Relaxed structures: AuSbTeSe

In AuSbTeSe, every Au atom was replaced by Cu or Ag. Each began in the structure of AuSbTeSe, and the atoms and the lattice relaxed within its symmetry.

AuSbTeSe (R3m), unstable to distortion according to a learned potential, relaxed in PBEsol (Quantum ESPRESSO):
{"group": "R3m", "cell": {"a": 4.158, "c": 19.482}, "sites": [["Au", "3a", 0, 0, 0.5053], ["Sb", "3a", 0, 0, 0.9949], ["Se", "3a", 0, 0, 0.2429], ["Te", "3a", 0, 0, 0.7569]]}

CuSbTeSe (R3m), relaxed in PBEsol (Quantum ESPRESSO):
{"group": "R3m", "cell": {"a": 4.096, "c": 20.441}, "sites": [["Cu", "3a", 0, 0, 0.5578], ["Sb", "3a", 0, 0, 0.9862], ["Se", "3a", 0, 0, 0.2159], ["Te", "3a", 0, 0, 0.7402]]}

AgSbTeSe (R3m), unstable to distortion according to a learned potential, relaxed in PBEsol (Quantum ESPRESSO):
{"group": "R3m", "cell": {"a": 4.184, "c": 19.63}, "sites": [["Ag", "3a", 0, 0, 0.5066], ["Sb", "3a", 0, 0, 0.9942], ["Se", "3a", 0, 0, 0.2445], ["Te", "3a", 0, 0, 0.7546]]}

AgSbTeSe (R3m), held on the lattice of AuSbTeSe, relaxed in r2SCAN (VASP):
{"group": "R3m", "cell": {"a": 4.2, "c": 19.798}, "sites": [["Ag", "3a", 0, 0, 0.4941], ["Sb", "3a", 0, 0, 0.0058], ["Se", "3a", 0, 0, 0.7534], ["Te", "3a", 0, 0, 0.2468]]}

AgSbTeSe (R3m), held on the lattice of AuSbTeSe, relaxed in PBEsol (Quantum ESPRESSO):
{"group": "R3m", "cell": {"a": 4.158, "c": 19.475}, "sites": [["Ag", "3a", 0, 0, 0.5067], ["Sb", "3a", 0, 0, 0.9942], ["Se", "3a", 0, 0, 0.2442], ["Te", "3a", 0, 0, 0.7549]]}
